Relaxed structures: Fe

In pure Fe, every Fe atom was replaced by Ni, Ru or Pd. Each began in the structure of Fe, and the atoms and the lattice relaxed within its symmetry.

Fe (I4/mmm), spin-polarized, relaxed in PBEsol (VASP):
{"group": "I4/mmm", "cell": {"a": 2.39, "c": 3.558}, "sites": [["Fe", "2a", 0, 0, 0]]}

Fe (I4/mmm), spin-polarized, relaxed in WC (SIESTA):
{"group": "I4/mmm", "cell": {"a": 2.398, "c": 3.633}, "sites": [["Fe", "2a", 0, 0, 0]]}

Ni (I4/mmm), spin-polarized, relaxed in WC (SIESTA):
{"group": "I4/mmm", "cell": {"a": 2.443, "c": 3.459}, "sites": [["Ni", "2a", 0, 0, 0]]}

Ru (Fm-3m), relaxed in WC (SIESTA):
{"group": "Fm-3m", "cell": {"a": 3.782}, "sites": [["Ru", "4a", 0, 0, 0]]}

Pd (started in Fm-3m), relaxed in WC (SIESTA):
{"group": "I4/mmm", "cell": {"a": 2.738, "c": 3.881}, "sites": [["Pd", "2a", 0, 0, 0]]}
